Relaxed structures: LuAgS2

Hydrostatic pressure was applied to LuAgS2. The atoms and the lattice relaxed at each pressure.

LuAgS2 (I41md), unstable to distortion according to a learned potential, relaxed in HSE06:
{"group": "I4_1md", "cell": {"a": 5.347, "c": 11.942}, "sites": [["Ag", "4a", 0, 0, 0.7501], ["Lu", "4a", 0, 0, 0.2876], ["S", "4a", 0, 0, 0.0645], ["S", "4a", 0, 0, 0.5152]]}

LuAgS2 (I41md), at 1.5 GPa, relaxed in HSE06:
{"group": "I4_1md", "cell": {"a": 5.325, "c": 11.779}, "sites": [["Ag", "4a", 0, 0, 0.7511], ["Lu", "4a", 0, 0, 0.2874], ["S", "4a", 0, 0, 0.0623], ["S", "4a", 0, 0, 0.5167]]}

LuAgS2 (I41md), at 1.5 GPa, relaxed in PBEsol:
{"group": "I4_1md", "cell": {"a": 5.243, "c": 11.565}, "sites": [["Ag", "4a", 0, 0, 0.7463], ["Lu", "4a", 0, 0, 0.2893], ["S", "4a", 0, 0, 0.0616], ["S", "4a", 0, 0, 0.5202]]}

LuAgS2 (I41md), at 1.5 GPa, relaxed in r2SCAN:
{"group": "I4_1md", "cell": {"a": 5.315, "c": 11.671}, "sites": [["Ag", "4a", 0, 0, 0.7531], ["Lu", "4a", 0, 0, 0.2869], ["S", "4a", 0, 0, 0.0602], ["S", "4a", 0, 0, 0.5172]]}

LuAgS2 (I41md), at 3 GPa, relaxed in HSE06:
{"group": "I4_1md", "cell": {"a": 5.306, "c": 11.626}, "sites": [["Ag", "4a", 0, 0, 0.7532], ["Lu", "4a", 0, 0, 0.2869], ["S", "4a", 0, 0, 0.0597], ["S", "4a", 0, 0, 0.5176]]}

LuAgS2 (I41md), at 3 GPa, relaxed in PBEsol:
{"group": "I4_1md", "cell": {"a": 5.226, "c": 11.427}, "sites": [["Ag", "4a", 0, 0, 0.7488], ["Lu", "4a", 0, 0, 0.2887], ["S", "4a", 0, 0, 0.0591], ["S", "4a", 0, 0, 0.5208]]}

LuAgS2 (I41md), at 3 GPa, relaxed in r2SCAN:
{"group": "I4_1md", "cell": {"a": 5.298, "c": 11.52}, "sites": [["Ag", "4a", 0, 0, 0.7558], ["Lu", "4a", 0, 0, 0.2862], ["S", "4a", 0, 0, 0.0574], ["S", "4a", 0, 0, 0.518]]}

LuAgS2 (I41md), at 6 GPa, relaxed in HSE06:
{"group": "I4_1md", "cell": {"a": 5.279, "c": 11.314}, "sites": [["Ag", "4a", 0, 0, 0.7608], ["Lu", "4a", 0, 0, 0.2848], ["S", "4a", 0, 0, 0.0529], ["S", "4a", 0, 0, 0.5189]]}

LuAgS2 (I41md), at 6 GPa, relaxed in PBEsol:
{"group": "I4_1md", "cell": {"a": 5.204, "c": 11.123}, "sites": [["Ag", "4a", 0, 0, 0.7565], ["Lu", "4a", 0, 0, 0.2865], ["S", "4a", 0, 0, 0.0523], ["S", "4a", 0, 0, 0.5221]]}

LuAgS2 (I41md), at 6 GPa, relaxed in r2SCAN:
{"group": "I4_1md", "cell": {"a": 5.276, "c": 11.186}, "sites": [["Ag", "4a", 0, 0, 0.7665], ["Lu", "4a", 0, 0, 0.2832], ["S", "4a", 0, 0, 0.049], ["S", "4a", 0, 0, 0.5187]]}
